Relaxed structures: La2CoZnBi

In La2CoZnBi, one Zn atom in 6 was replaced by Mg or Au. All runs used one cell of 30 atoms, in which the atoms and the lattice relaxed.

La2CoZnBi (P4/mmm), relaxed in HSE06:
{"group": "P4/mmm", "cell": {"a": 5.236, "c": 4.723}, "sites": [["Bi", "1c", 0.5, 0.5, 0], ["Co", "1b", 0, 0, 0.5], ["La", "2e", 0, 0.5, 0.5], ["Zn", "1a", 0, 0, 0]]}

Mg substituting for Zn in La2CoZnBi (P4/mmm), 1 in 6, relaxed in PBEsol:
30
Lattice="-5.1672 5.1685 0 -5.1649 -5.1663 0 0.0011 -5.1674 14.1147" pbc="T T T"
La -5.183 -2.582 2.308
La -7.784 -0.005 2.276
Co -5.015 -5.153 2.428
Co -5.061 0.009 2.361
La -2.639 -0.003 2.511
La -5.188 2.574 2.474
Bi -2.657 -2.681 4.718
Bi -7.673 -2.49 4.714
Zn -5.327 -0.116 4.694
Zn -5.023 -5.043 4.753
Co -5.272 -0.021 7.033
La -2.555 0.006 6.959
La -5.149 2.595 6.974
Co -5.271 -5.189 7.072
La -2.554 -5.161 7.146
La -5.148 -2.573 7.131
Zn -5.325 -5.284 9.411
Bi -7.823 -2.68 9.387
Bi -2.507 -2.491 9.391
Zn -5.024 0.124 9.352
La -2.638 -5.171 11.594
La -5.187 -2.594 11.631
Co -5.06 -5.158 11.744
Co -5.016 0.014 11.677
La -5.182 -7.75 11.797
La -7.783 -5.172 11.829
Bi -2.504 -7.653 14.11
Mg -0.266 -5.301 14.11
Zn -5.029 -5.046 14.11
Bi -2.647 -2.708 14.11

Mg substituting for Zn in La2CoZnBi (P4/mmm), 1 in 6, relaxed in HSE06 (doubtful: the cells may differ in a second way, such as a distortion that only some of them made, so their differences needn't come from the stated change):
30
Lattice="-5.258 5.2568 0 -5.2793 -5.278 0 -0.0106 -5.2674 14.2304" pbc="T T T"
La -8.019 -0.021 2.308
Co -4.979 -5.223 2.42
La -5.288 -2.675 2.408
Co -5.014 0.039 2.387
La -5.278 2.598 2.407
La -2.781 -0.012 2.492
Zn -5.396 -0.016 4.736
Zn -5.191 -5.285 4.776
Bi -2.636 -2.705 4.753
Bi -7.907 -2.588 4.75
La -7.812 -5.284 7.049
Co -5.557 -5.328 7.117
La -10.527 -2.64 7.112
La -5.258 -2.629 7.109
Co -5.546 -0.061 7.104
La -7.802 -0.017 7.172
Zn -5.181 -0.018 9.445
Zn -5.406 -5.283 9.485
Bi -7.904 -2.716 9.468
Bi -2.638 -2.577 9.471
La -2.792 -5.279 11.729
La -5.299 -7.942 11.813
Co -5.024 -5.228 11.834
La -5.289 -2.67 11.814
Co -4.969 0.044 11.8
La -8.03 -5.288 11.913
Bi -2.581 -7.798 14.226
Zn -5.25 -5.298 14.226
Mg -0.34 -5.293 14.226
Bi -2.572 -2.73 14.226

Au substituting for Zn in La2CoZnBi (P4/mmm), 1 in 6, relaxed in PBEsol:
30
Lattice="-5.177 5.1819 -0.0001 -5.1954 -5.2003 0 -0.009 -5.1913 13.9521" pbc="T T T"
Bi -7.889 -2.485 0.011
Zn -5.397 0.14 0.011
Bi -7.669 2.487 0.011
Au -5.471 4.71 0.011
La -5.211 -2.631 2.209
La -2.65 0.002 2.221
Co -5.068 0.069 2.327
Co -5.013 -5.068 2.367
La -7.841 -0.018 2.404
La -5.205 2.542 2.475
Zn -5.337 -5.045 4.669
Bi -7.682 -2.675 4.659
Bi -2.695 -2.476 4.661
Zn -5.071 -0.197 4.655
La -7.756 0.006 6.89
La -5.168 2.59 6.897
Co -5.32 -5.152 7.003
Co -5.311 0.039 6.971
La -7.765 -5.185 7.083
La -5.178 -2.601 7.078
Zn -5.079 -5.389 9.319
Bi -2.495 -2.666 9.316
Bi -7.882 -2.485 9.313
Zn -5.328 0.146 9.305
La -5.215 -2.649 11.499
La -7.85 -5.209 11.569
Co -5.079 -5.123 11.647
Co -5.005 0.121 11.606
La -5.219 -7.822 11.766
La -2.659 -5.187 11.754
